W2TaSi6 (Fmmm)

This crystal was built from W2MoSi6 (Fmmm; itself made from WSi2 by substitution) by replacing Mo by Ta.

How was it computed?
The geometry is from PBE (GPAW, 500 eV cutoff) under symmetry constraints. Values from the machine-learned potential SevenNet-0 follow a separate relaxation.

Computing times, on virtual CPUs of a shared server
Method | k-points | One run
PBE (GPAW) | 8×8×8 | 2.1 min on 6 CPUs
LAK (VASP) | 8×8×8 | not given
SevenNet-0 | n/a | under 1 s on 1 CPU
One run is the wall time to compute the 9-atom cell from scratch, at fixed geometry with those k-points, plus any analysis of its bands, orbitals and charges, which differs between methods.

The density of states is a broadened average over interpolated bands, and can be 20% or more from the value at the Fermi level itself.

Where are the atoms?
Orthorhombic, Fmmm (No. 69), with a = 4.599 Å, b = 7.976 Å, c = 13.793 Å
Si 16m (0, 0.166, 0.3325), 8h (0, 0.166, 0)
Ta 4b (0, 0, 1/2)
W 8i (0, 0, 0.1676)

What does the calculation predict?
Property | PBE | SevenNet-0
Formation energy (eV/atom) | −0.353 | −0.398
Volume per atom (Å³) | 14.05 | 14.10
Bulk modulus (GPa) | n/a | 208
Density of states at E_F (states/eV per atom) | 0.27 | n/a

It has no band gap in PBE, and the states at the Fermi level are mainly W d and Ta d.

What is known of its stability?
At 0 K, SevenNet-0 finds no imaginary vibration in a supercell of 72 atoms.